Relaxed structures: HfSi2

The amount of Ge in HfSi2 was varied, by putting it in place of one Si atom (next to 4 Hf and 4 Si) in cells of 30, 12 and 6 atoms. In each cell the atoms and the lattice relaxed.

Ge substituting for Si (next to 4 Hf and 4 Si) in HfSi2 (Cmcm), 5% Ge, relaxed in PBEsol (GPAW):
30
Lattice="-3.6617 0 7.2858 7.3363 0 3.6494 -1.8309 7.2142 3.6429" pbc="T T T"
Si 1.833 0.792 2.735
Si 0.002 3.611 2.733
Si -1.838 3.603 4.547
Hf 0.002 1.511 4.555
Hf 3.67 1.511 4.558
Si 1.829 3.603 4.564
Si 0.001 6.419 4.555
Si -1.829 0.791 6.376
Si 1.837 0.793 6.381
Si 5.507 0.792 6.381
Si -0.025 3.61 6.353
Si 3.696 3.613 6.351
Hf -1.829 5.704 6.376
Hf 1.836 5.71 6.368
Hf 5.506 5.702 6.379
Hf -3.66 1.511 8.197
Hf -0.005 1.506 8.201
Hf 3.684 1.506 8.201
Si -1.82 3.603 8.206
Ge 1.839 3.602 8.201
Si -3.658 6.419 8.197
Si 0.006 6.423 8.202
Si 3.672 6.423 8.2
Si 1.841 0.793 10.021
Si 3.703 3.61 10.048
Hf -1.828 5.702 10.022
Hf 1.842 5.71 10.033
Si -0.018 3.613 10.051
Si 1.849 3.603 11.838
Si 0.008 6.422 11.844

Ge substituting for Si (next to 4 Hf and 4 Si) in HfSi2 (Cmcm), 12.5% Ge, relaxed in PBEsol (GPAW):
12
Lattice="3.6746 -0.0004 3.657 3.6746 -0.0004 -3.657 -1.838 7.2178 0" pbc="T T T"
Hf 3.661 1.504 -2.743
Si 1.839 3.607 -2.743
Si 1.836 0.787 -0.911
Si 5.511 0.787 -0.917
Si -0.002 3.61 -0.914
Si 3.673 3.61 -0.915
Hf 1.838 5.714 -0.928
Hf 3.685 1.504 0.914
Ge 1.838 3.606 0.914
Si 0.006 6.429 0.914
Si 3.669 6.429 0.914
Hf 1.838 5.714 2.756

Ge substituting for Si (next to 4 Hf and 4 Si) in HfSi2 (Cmcm), 25% Ge, relaxed in PBEsol (GPAW):
6
Lattice="0 0 -3.6708 -3.6923 0 0 1.8462 7.2434 0" pbc="T T T"
Hf 0 1.498 -2.753
Ge -1.846 3.618 -2.753
Si 0 6.456 -2.753
Si -1.846 0.784 -0.918
Si 0 3.625 -0.918
Hf -1.846 5.748 -0.918
